Relaxed structures: YN

Biaxial strain was applied to YN in the (111) plane. Positive strain is tensile. The atoms and the rest of the lattice relaxed, so that the only stress is the imposed one.

YN (Fm-3m), relaxed in BEEF-vdW (VASP):
{"group": "Fm-3m", "cell": {"a": 4.913}, "sites": [["N", "4b", 0, 0, 0.5], ["Y", "4a", 0, 0, 0]]}

YN (Fm-3m), relaxed in WC (GPAW):
{"group": "Fm-3m", "cell": {"a": 4.852}, "sites": [["N", "4b", 0, 0, 0.5], ["Y", "4a", 0, 0, 0]]}

YN (Fm-3m), -0.5% biaxial strain in the (111) plane, relaxed in HSE06 (our DFT code):
{"group": "R-3m", "cell": {"a": 3.435, "c": 8.475}, "sites": [["N", "3b", 0, 0, 0.5], ["Y", "3a", 0, 0, 0]]}

YN (Fm-3m), -0.5% biaxial strain in the (111) plane, relaxed in PBEsol (Quantum ESPRESSO):
{"group": "R-3m", "cell": {"a": 3.416, "c": 8.432}, "sites": [["N", "3b", 0, 0, 0.5], ["Y", "3a", 0, 0, 0]]}

YN (Fm-3m), -0.5% biaxial strain in the (111) plane, relaxed in r2SCAN (our DFT code):
{"group": "R-3m", "cell": {"a": 3.445, "c": 8.5}, "sites": [["N", "3b", 0, 0, 0.5], ["Y", "3a", 0, 0, 0]]}

YN (Fm-3m), -0.5% biaxial strain in the (111) plane, relaxed in BEEF-vdW (VASP):
{"group": "R-3m", "cell": {"a": 3.457, "c": 8.529}, "sites": [["N", "3b", 0, 0, 0.5], ["Y", "3a", 0, 0, 0]]}

YN (Fm-3m), -0.5% biaxial strain in the (111) plane, relaxed in WC (GPAW):
{"group": "R-3m", "cell": {"a": 3.414, "c": 8.426}, "sites": [["N", "3b", 0, 0, 0.5], ["Y", "3a", 0, 0, 0]]}

YN (Fm-3m), -0.5% biaxial strain in the (111) plane, relaxed in revTPSS (VASP):
{"group": "R-3m", "cell": {"a": 3.444, "c": 8.499}, "sites": [["N", "3b", 0, 0, 0.5], ["Y", "3a", 0, 0, 0]]}

YN (Fm-3m), -0.5% biaxial strain in the (111) plane, relaxed in LDA (SIESTA):
{"group": "R-3m", "cell": {"a": 3.396, "c": 8.382}, "sites": [["N", "3b", 0, 0, 0.5], ["Y", "3a", 0, 0, 0]]}

YN (Fm-3m), -1% biaxial strain in the (111) plane, relaxed in HSE06 (our DFT code):
{"group": "R-3m", "cell": {"a": 3.417, "c": 8.494}, "sites": [["N", "3b", 0, 0, 0.5], ["Y", "3a", 0, 0, 0]]}

YN (Fm-3m), -1% biaxial strain in the (111) plane, relaxed in PBEsol (Quantum ESPRESSO):
{"group": "R-3m", "cell": {"a": 3.399, "c": 8.453}, "sites": [["N", "3b", 0, 0, 0.5], ["Y", "3a", 0, 0, 0]]}

YN (Fm-3m), -1% biaxial strain in the (111) plane, relaxed in r2SCAN (our DFT code):
{"group": "R-3m", "cell": {"a": 3.427, "c": 8.52}, "sites": [["N", "3b", 0, 0, 0.5], ["Y", "3a", 0, 0, 0]]}

YN (Fm-3m), -1% biaxial strain in the (111) plane, relaxed in BEEF-vdW (VASP):
{"group": "R-3m", "cell": {"a": 3.439, "c": 8.549}, "sites": [["N", "3b", 0, 0, 0.5], ["Y", "3a", 0, 0, 0]]}

YN (Fm-3m), -1% biaxial strain in the (111) plane, relaxed in WC (GPAW):
{"group": "R-3m", "cell": {"a": 3.397, "c": 8.448}, "sites": [["N", "3b", 0, 0, 0.5], ["Y", "3a", 0, 0, 0]]}

YN (Fm-3m), -1% biaxial strain in the (111) plane, relaxed in revTPSS (VASP):
{"group": "R-3m", "cell": {"a": 3.427, "c": 8.52}, "sites": [["N", "3b", 0, 0, 0.5], ["Y", "3a", 0, 0, 0]]}

YN (Fm-3m), -1% biaxial strain in the (111) plane, relaxed in LDA (SIESTA):
{"group": "R-3m", "cell": {"a": 3.379, "c": 8.403}, "sites": [["N", "3b", 0, 0, 0.5], ["Y", "3a", 0, 0, 0]]}

YN (Fm-3m), -1.5% biaxial strain in the (111) plane, relaxed in HSE06 (our DFT code):
{"group": "R-3m", "cell": {"a": 3.4, "c": 8.514}, "sites": [["N", "3b", 0, 0, 0.5], ["Y", "3a", 0, 0, 0]]}

YN (Fm-3m), -1.5% biaxial strain in the (111) plane, relaxed in PBEsol (Quantum ESPRESSO):
{"group": "R-3m", "cell": {"a": 3.382, "c": 8.475}, "sites": [["N", "3b", 0, 0, 0.5], ["Y", "3a", 0, 0, 0]]}

YN (Fm-3m), -1.5% biaxial strain in the (111) plane, relaxed in r2SCAN (our DFT code):
{"group": "R-3m", "cell": {"a": 3.41, "c": 8.54}, "sites": [["N", "3b", 0, 0, 0.5], ["Y", "3a", 0, 0, 0]]}

YN (Fm-3m), -1.5% biaxial strain in the (111) plane, relaxed in BEEF-vdW (VASP):
{"group": "R-3m", "cell": {"a": 3.422, "c": 8.569}, "sites": [["N", "3b", 0, 0, 0.5], ["Y", "3a", 0, 0, 0]]}

YN (Fm-3m), -1.5% biaxial strain in the (111) plane, relaxed in WC (GPAW):
{"group": "R-3m", "cell": {"a": 3.38, "c": 8.469}, "sites": [["N", "3b", 0, 0, 0.5], ["Y", "3a", 0, 0, 0]]}

YN (Fm-3m), -1.5% biaxial strain in the (111) plane, relaxed in revTPSS (VASP):
{"group": "R-3m", "cell": {"a": 3.409, "c": 8.541}, "sites": [["N", "3b", 0, 0, 0.5], ["Y", "3a", 0, 0, 0]]}

YN (Fm-3m), -1.5% biaxial strain in the (111) plane, relaxed in LDA (SIESTA):
{"group": "R-3m", "cell": {"a": 3.362, "c": 8.424}, "sites": [["N", "3b", 0, 0, 0.5], ["Y", "3a", 0, 0, 0]]}

YN (Fm-3m), -1.5% biaxial strain in the (111) plane, other dimensions held, relaxed in HSE06 (our DFT code):
{"group": "R-3m", "cell": {"a": 3.4, "c": 8.455}, "sites": [["N", "3b", 0, 0, 0.5], ["Y", "3a", 0, 0, 0]]}

YN (Fm-3m), -1.5% biaxial strain in the (111) plane, other dimensions held, relaxed in PBEsol (Quantum ESPRESSO):
{"group": "R-3m", "cell": {"a": 3.382, "c": 8.41}, "sites": [["N", "3b", 0, 0, 0.5], ["Y", "3a", 0, 0, 0]]}

YN (Fm-3m), -1.5% biaxial strain in the (111) plane, other dimensions held, relaxed in r2SCAN (our DFT code):
{"group": "R-3m", "cell": {"a": 3.41, "c": 8.48}, "sites": [["N", "3b", 0, 0, 0.5], ["Y", "3a", 0, 0, 0]]}

YN (Fm-3m), -1.5% biaxial strain in the (111) plane, other dimensions held, relaxed in BEEF-vdW (VASP):
{"group": "R-3m", "cell": {"a": 3.422, "c": 8.51}, "sites": [["N", "3b", 0, 0, 0.5], ["Y", "3a", 0, 0, 0]]}

YN (Fm-3m), -1.5% biaxial strain in the (111) plane, other dimensions held, relaxed in WC (GPAW):
{"group": "R-3m", "cell": {"a": 3.38, "c": 8.405}, "sites": [["N", "3b", 0, 0, 0.5], ["Y", "3a", 0, 0, 0]]}

YN (Fm-3m), -1.5% biaxial strain in the (111) plane, other dimensions held, relaxed in revTPSS (VASP):
{"group": "R-3m", "cell": {"a": 3.409, "c": 8.479}, "sites": [["N", "3b", 0, 0, 0.5], ["Y", "3a", 0, 0, 0]]}

YN (Fm-3m), -1.5% biaxial strain in the (111) plane, other dimensions held, relaxed in LDA (SIESTA):
{"group": "R-3m", "cell": {"a": 3.362, "c": 8.36}, "sites": [["N", "3b", 0, 0, 0.5], ["Y", "3a", 0, 0, 0]]}
